Relaxed structures: C14H24N2NiO15P4

Hydrostatic pressure was applied to C14H24N2NiO15P4. The atoms and the lattice relaxed at each pressure.

C14H24N2NiO15P4 (C2/c), spin-polarized, relaxed in r2SCAN+rVV10:
{"group": "C2/c", "cell": {"a": 18.615, "b": 17.379, "c": 7.194, "beta": 109.16}, "sites": [["C", "8f", 0.041, 0.0359, 0.768], ["C", "8f", 0.0841, 0.031, 0.3078], ["C", "8f", 0.1056, 0.3321, 0.1161], ["C", "8f", 0.1468, 0.11, 0.7944], ["C", "8f", 0.1565, 0.3789, 0.2868], ["C", "8f", 0.1617, 0.026, 0.344], ["C", "8f", 0.1934, 0.0456, 0.8372], ["H", "8f", 0.0065, 0.3319, 0.5378], ["H", "8f", 0.008, 0.4514, 0.1542], ["H", "8f", 0.0528, 0.22, 0.418], ["H", "8f", 0.0575, 0.0857, 0.3146], ["H", "8f", 0.0736, 0.4519, 0.8059], ["H", "8f", 0.1348, 0.375, 0.4101], ["H", "8f", 0.1577, 0.4394, 0.2468], ["H", "8f", 0.169, 0.1669, 0.7859], ["H", "8f", 0.1962, 0.0776, 0.3748], ["H", "8f", 0.2143, 0.3559, 0.3348], ["H", "8f", 0.2462, 0.4483, 0.1323], ["H", "8f", 0.2466, 0.1888, 0.1293], ["N", "8f", 0.0723, 0.1055, 0.7628], ["Ni", "4e", 0, 0.1943, 0.75], ["O", "4e", 0, 0.488, 0.25], ["O", "8f", 0.03, 0.364, 0.0626], ["O", "8f", 0.0312, 0.197, 0.0518], ["O", "8f", 0.0738, 0.2867, 0.7395], ["O", "8f", 0.1036, 0.2279, 0.404], ["O", "8f", 0.1223, 0.4242, 0.823], ["O", "8f", 0.1793, 0.1945, 0.1883], ["O", "8f", 0.2134, 0.3177, 0.9417], ["P", "8f", 0.1061, 0.2298, 0.1876], ["P", "8f", 0.1294, 0.3374, 0.8885]]}

C14H24N2NiO15P4 (C2/c), spin-polarized, relaxed in rVV10:
{"group": "C2/c", "cell": {"a": 18.836, "b": 17.619, "c": 7.242, "beta": 110.29}, "sites": [["C", "8f", 0.0405, 0.0364, 0.7634], ["C", "8f", 0.0834, 0.03, 0.2921], ["C", "8f", 0.1075, 0.3326, 0.1235], ["C", "8f", 0.1453, 0.1106, 0.7838], ["C", "8f", 0.1589, 0.3781, 0.2982], ["C", "8f", 0.1603, 0.0249, 0.3206], ["C", "8f", 0.1915, 0.0464, 0.8167], ["H", "8f", 0.0058, 0.3335, 0.5355], ["H", "8f", 0.0088, 0.4509, 0.1552], ["H", "8f", 0.0539, 0.2203, 0.4204], ["H", "8f", 0.0573, 0.0848, 0.2942], ["H", "8f", 0.0751, 0.454, 0.8119], ["H", "8f", 0.1372, 0.3736, 0.4203], ["H", "8f", 0.1602, 0.4384, 0.2607], ["H", "8f", 0.1671, 0.1672, 0.7764], ["H", "8f", 0.1942, 0.0763, 0.3422], ["H", "8f", 0.2166, 0.3551, 0.3491], ["H", "8f", 0.2488, 0.4476, 0.1591], ["H", "8f", 0.2492, 0.188, 0.1288], ["N", "8f", 0.0716, 0.1059, 0.7602], ["Ni", "4e", 0, 0.1942, 0.75], ["O", "4e", 0, 0.4876, 0.25], ["O", "8f", 0.0317, 0.3646, 0.0686], ["O", "8f", 0.0318, 0.1975, 0.0541], ["O", "8f", 0.0739, 0.29, 0.7385], ["O", "8f", 0.1055, 0.2277, 0.4114], ["O", "8f", 0.1244, 0.4268, 0.8324], ["O", "8f", 0.1814, 0.1947, 0.197], ["O", "8f", 0.2152, 0.3193, 0.9511], ["P", "8f", 0.1079, 0.23, 0.1931], ["P", "8f", 0.1302, 0.3394, 0.894]]}

C14H24N2NiO15P4 (C2/c), at 0.5 GPa, spin-polarized, relaxed in r2SCAN+rVV10:
{"group": "C2/c", "cell": {"a": 18.572, "b": 17.307, "c": 7.105, "beta": 109.67}, "sites": [["C", "8f", 0.0412, 0.0353, 0.7683], ["C", "8f", 0.0845, 0.0319, 0.3089], ["C", "8f", 0.107, 0.3327, 0.1206], ["C", "8f", 0.1472, 0.1097, 0.7952], ["C", "8f", 0.1587, 0.3794, 0.2944], ["C", "8f", 0.1624, 0.0268, 0.3461], ["C", "8f", 0.1941, 0.045, 0.8393], ["H", "8f", 0.0059, 0.3325, 0.5371], ["H", "8f", 0.0084, 0.4513, 0.1537], ["H", "8f", 0.0541, 0.2205, 0.4237], ["H", "8f", 0.0578, 0.0867, 0.3157], ["H", "8f", 0.0737, 0.4529, 0.8066], ["H", "8f", 0.1372, 0.3755, 0.4196], ["H", "8f", 0.16, 0.4401, 0.2545], ["H", "8f", 0.1694, 0.1668, 0.7861], ["H", "8f", 0.1971, 0.0785, 0.3776], ["H", "8f", 0.2166, 0.3559, 0.3431], ["H", "8f", 0.2453, 0.4489, 0.1293], ["H", "8f", 0.2465, 0.1891, 0.1319], ["N", "8f", 0.0725, 0.1051, 0.7629], ["Ni", "4e", 0, 0.1942, 0.75], ["O", "4e", 0, 0.4882, 0.25], ["O", "8f", 0.031, 0.3646, 0.0657], ["O", "8f", 0.0321, 0.197, 0.0551], ["O", "8f", 0.073, 0.2873, 0.7386], ["O", "8f", 0.1055, 0.2279, 0.4123], ["O", "8f", 0.1225, 0.4251, 0.8228], ["O", "8f", 0.1812, 0.1947, 0.1952], ["O", "8f", 0.2138, 0.3176, 0.9414], ["P", "8f", 0.1075, 0.2301, 0.1929], ["P", "8f", 0.1298, 0.3379, 0.8892]]}

C14H24N2NiO15P4 (C2/c), at 0.5 GPa, spin-polarized, relaxed in rVV10:
{"group": "C2/c", "cell": {"a": 18.778, "b": 17.54, "c": 7.156, "beta": 110.76}, "sites": [["C", "8f", 0.0407, 0.0354, 0.7641], ["C", "8f", 0.0839, 0.0312, 0.2944], ["C", "8f", 0.1088, 0.3334, 0.1274], ["C", "8f", 0.1459, 0.1099, 0.7856], ["C", "8f", 0.1609, 0.3791, 0.3048], ["C", "8f", 0.1611, 0.0261, 0.3247], ["C", "8f", 0.1925, 0.0454, 0.8206], ["H", "8f", 0.0053, 0.3341, 0.5352], ["H", "8f", 0.0091, 0.4509, 0.1547], ["H", "8f", 0.055, 0.2212, 0.4256], ["H", "8f", 0.0576, 0.0862, 0.2966], ["H", "8f", 0.0751, 0.4549, 0.8118], ["H", "8f", 0.1394, 0.3747, 0.4286], ["H", "8f", 0.1622, 0.4396, 0.2669], ["H", "8f", 0.1677, 0.1667, 0.7773], ["H", "8f", 0.1954, 0.0777, 0.3477], ["H", "8f", 0.2189, 0.3558, 0.3567], ["H", "8f", 0.2475, 0.4486, 0.1537], ["H", "8f", 0.2491, 0.1885, 0.1316], ["N", "8f", 0.0718, 0.1051, 0.7606], ["Ni", "4e", 0, 0.1938, 0.75], ["O", "4e", 0, 0.4879, 0.25], ["O", "8f", 0.0325, 0.3653, 0.071], ["O", "8f", 0.0328, 0.1974, 0.0574], ["O", "8f", 0.0731, 0.2902, 0.7378], ["O", "8f", 0.1071, 0.2282, 0.4194], ["O", "8f", 0.1246, 0.4275, 0.8312], ["O", "8f", 0.1835, 0.1952, 0.2047], ["O", "8f", 0.2157, 0.319, 0.9506], ["P", "8f", 0.1094, 0.2305, 0.1984], ["P", "8f", 0.1306, 0.3398, 0.8944]]}

C14H24N2NiO15P4 (C2/c), at 1 GPa, spin-polarized, relaxed in r2SCAN+rVV10:
{"group": "C2/c", "cell": {"a": 18.528, "b": 17.245, "c": 7.034, "beta": 110.05}, "sites": [["C", "8f", 0.0412, 0.0348, 0.7681], ["C", "8f", 0.0847, 0.0326, 0.3083], ["C", "8f", 0.1079, 0.3333, 0.124], ["C", "8f", 0.1476, 0.1095, 0.7951], ["C", "8f", 0.1601, 0.38, 0.3005], ["C", "8f", 0.1629, 0.0275, 0.3456], ["C", "8f", 0.1947, 0.0446, 0.8392], ["H", "8f", 0.0056, 0.333, 0.5371], ["H", "8f", 0.0087, 0.4512, 0.1532], ["H", "8f", 0.0552, 0.2211, 0.4284], ["H", "8f", 0.0579, 0.0876, 0.3147], ["H", "8f", 0.0737, 0.4538, 0.8068], ["H", "8f", 0.1386, 0.3761, 0.4269], ["H", "8f", 0.1616, 0.4409, 0.2607], ["H", "8f", 0.1697, 0.1668, 0.7858], ["H", "8f", 0.1977, 0.0793, 0.3767], ["H", "8f", 0.2181, 0.3562, 0.3503], ["H", "8f", 0.2445, 0.4494, 0.1293], ["H", "8f", 0.2463, 0.1895, 0.1336], ["N", "8f", 0.0726, 0.1049, 0.7628], ["Ni", "4e", 0, 0.1941, 0.75], ["O", "4e", 0, 0.4884, 0.25], ["O", "8f", 0.0315, 0.3651, 0.0679], ["O", "8f", 0.0328, 0.197, 0.0578], ["O", "8f", 0.0725, 0.2877, 0.7381], ["O", "8f", 0.107, 0.2281, 0.4189], ["O", "8f", 0.1227, 0.4258, 0.8224], ["O", "8f", 0.1827, 0.1952, 0.2004], ["O", "8f", 0.2142, 0.3176, 0.9416], ["P", "8f", 0.1086, 0.2304, 0.1971], ["P", "8f", 0.1301, 0.3385, 0.89]]}

C14H24N2NiO15P4 (C2/c), at 1 GPa, spin-polarized, relaxed in rVV10:
{"group": "C2/c", "cell": {"a": 18.732, "b": 17.481, "c": 7.086, "beta": 111.21}, "sites": [["C", "8f", 0.0408, 0.0348, 0.764], ["C", "8f", 0.0841, 0.0321, 0.2938], ["C", "8f", 0.1099, 0.3341, 0.1307], ["C", "8f", 0.1463, 0.1095, 0.7856], ["C", "8f", 0.1616, 0.0269, 0.3241], ["C", "8f", 0.1625, 0.3799, 0.3108], ["C", "8f", 0.193, 0.0449, 0.8205], ["H", "8f", 0.0049, 0.3345, 0.5356], ["H", "8f", 0.0093, 0.4509, 0.1542], ["H", "8f", 0.0561, 0.222, 0.4302], ["H", "8f", 0.0576, 0.0872, 0.2955], ["H", "8f", 0.0751, 0.4556, 0.8118], ["H", "8f", 0.1411, 0.3754, 0.4358], ["H", "8f", 0.1638, 0.4406, 0.2728], ["H", "8f", 0.168, 0.1665, 0.7769], ["H", "8f", 0.1959, 0.0786, 0.3467], ["H", "8f", 0.2207, 0.3564, 0.3639], ["H", "8f", 0.2467, 0.4492, 0.1536], ["H", "8f", 0.249, 0.189, 0.1341], ["N", "8f", 0.072, 0.1048, 0.7605], ["Ni", "4e", 0, 0.1936, 0.75], ["O", "4e", 0, 0.4881, 0.25], ["O", "8f", 0.0332, 0.366, 0.0723], ["O", "8f", 0.0337, 0.1976, 0.0601], ["O", "8f", 0.0726, 0.2905, 0.7373], ["O", "8f", 0.1085, 0.2289, 0.426], ["O", "8f", 0.1248, 0.4281, 0.8302], ["O", "8f", 0.1853, 0.1959, 0.2111], ["O", "8f", 0.2162, 0.319, 0.9503], ["P", "8f", 0.1106, 0.2311, 0.2028], ["P", "8f", 0.1311, 0.3402, 0.895]]}

C14H24N2NiO15P4 (C2/c), at 1.5 GPa, spin-polarized, relaxed in r2SCAN+rVV10:
{"group": "C2/c", "cell": {"a": 18.497, "b": 17.193, "c": 6.969, "beta": 110.44}, "sites": [["C", "8f", 0.0413, 0.0344, 0.7679], ["C", "8f", 0.0849, 0.0332, 0.3073], ["C", "8f", 0.1089, 0.334, 0.1271], ["C", "8f", 0.1479, 0.1094, 0.7955], ["C", "8f", 0.1615, 0.3806, 0.306], ["C", "8f", 0.1632, 0.0281, 0.3447], ["C", "8f", 0.1951, 0.0443, 0.8393], ["H", "8f", 0.0052, 0.3335, 0.537], ["H", "8f", 0.0089, 0.4511, 0.1528], ["H", "8f", 0.0565, 0.2218, 0.4331], ["H", "8f", 0.058, 0.0885, 0.3128], ["H", "8f", 0.0736, 0.4546, 0.8068], ["H", "8f", 0.1403, 0.3767, 0.4336], ["H", "8f", 0.1632, 0.4417, 0.2662], ["H", "8f", 0.1699, 0.1669, 0.7862], ["H", "8f", 0.1982, 0.0801, 0.375], ["H", "8f", 0.2197, 0.3565, 0.3564], ["H", "8f", 0.2439, 0.4498, 0.1287], ["H", "8f", 0.2462, 0.1898, 0.1357], ["N", "8f", 0.0727, 0.1047, 0.7629], ["Ni", "4e", 0, 0.194, 0.75], ["O", "4e", 0, 0.4886, 0.25], ["O", "8f", 0.0322, 0.3657, 0.0697], ["O", "8f", 0.0335, 0.1972, 0.0603], ["O", "8f", 0.0719, 0.2881, 0.7376], ["O", "8f", 0.1086, 0.2283, 0.4251], ["O", "8f", 0.1227, 0.4265, 0.8215], ["O", "8f", 0.1841, 0.1957, 0.2054], ["O", "8f", 0.2144, 0.3176, 0.9411], ["P", "8f", 0.1097, 0.2309, 0.2009], ["P", "8f", 0.1304, 0.339, 0.8904]]}

C14H24N2NiO15P4 (C2/c), at 1.5 GPa, spin-polarized, relaxed in rVV10:
{"group": "C2/c", "cell": {"a": 18.686, "b": 17.425, "c": 7.023, "beta": 111.49}, "sites": [["C", "8f", 0.0408, 0.0343, 0.764], ["C", "8f", 0.0843, 0.0329, 0.2937], ["C", "8f", 0.1107, 0.3347, 0.1336], ["C", "8f", 0.1467, 0.1092, 0.7862], ["C", "8f", 0.162, 0.0276, 0.3246], ["C", "8f", 0.1637, 0.3806, 0.3157], ["C", "8f", 0.1935, 0.0444, 0.8216], ["H", "8f", 0.0047, 0.3349, 0.5352], ["H", "8f", 0.0094, 0.451, 0.1536], ["H", "8f", 0.0571, 0.2226, 0.4345], ["H", "8f", 0.0576, 0.0881, 0.2948], ["H", "8f", 0.0752, 0.4563, 0.8116], ["H", "8f", 0.1423, 0.3763, 0.4417], ["H", "8f", 0.1652, 0.4414, 0.2773], ["H", "8f", 0.1684, 0.1663, 0.7774], ["H", "8f", 0.1965, 0.0795, 0.3471], ["H", "8f", 0.2221, 0.3568, 0.3699], ["H", "8f", 0.246, 0.4498, 0.1518], ["H", "8f", 0.2488, 0.1894, 0.1358], ["N", "8f", 0.0721, 0.1044, 0.7607], ["Ni", "4e", 0, 0.1934, 0.75], ["O", "4e", 0, 0.4885, 0.25], ["O", "8f", 0.0337, 0.3665, 0.0745], ["O", "8f", 0.0344, 0.1977, 0.0625], ["O", "8f", 0.072, 0.2909, 0.7368], ["O", "8f", 0.1099, 0.2291, 0.4318], ["O", "8f", 0.125, 0.4287, 0.8292], ["O", "8f", 0.1867, 0.1964, 0.2158], ["O", "8f", 0.2164, 0.3188, 0.95], ["P", "8f", 0.1116, 0.2315, 0.2064], ["P", "8f", 0.1313, 0.3407, 0.8953]]}
